Relaxed structures: ScZnAlO4

In ScZnAlO4, every Sc atom was replaced by Ga or In. Each began in the structure of ScZnAlO4, and the atoms and the lattice relaxed within its symmetry.

GaZnAlO4 (R3m), relaxed in PBEsol (VASP):
{"group": "R3m", "cell": {"a": 3.124, "c": 25.7}, "sites": [["Al", "3a", 0, 0, 0.9958], ["Ga", "3a", 0, 0, 0.215], ["O", "3a", 0, 0, 0.1374], ["O", "3a", 0, 0, 0.2948], ["O", "3a", 0, 0, 0.6987], ["O", "3a", 0, 0, 0.8839], ["Zn", "3a", 0, 0, 0.7745]]}

InZnAlO4 (R3m), unstable to distortion according to a learned potential, relaxed in PBEsol (VASP) (doubtful):
{"group": "R3m", "cell": {"a": 3.279, "c": 26.624}, "sites": [["Al", "3a", 0, 0, 0.9949], ["In", "3a", 0, 0, 0.2109], ["O", "3a", 0, 0, 0.1311], ["O", "3a", 0, 0, 0.3002], ["O", "3a", 0, 0, 0.6981], ["O", "3a", 0, 0, 0.8957], ["Zn", "3a", 0, 0, 0.7692]]}

GaZnAlO4 (R3m), held on the lattice of ScZnAlO4, relaxed in PBEsol (VASP):
{"group": "R3m", "cell": {"a": 3.25, "c": 26.02}, "sites": [["Al", "3a", 0, 0, 0.0041], ["Ga", "3a", 0, 0, 0.7847], ["O", "3a", 0, 0, 0.1169], ["O", "3a", 0, 0, 0.3017], ["O", "3a", 0, 0, 0.7052], ["O", "3a", 0, 0, 0.8631], ["Zn", "3a", 0, 0, 0.2242]]}
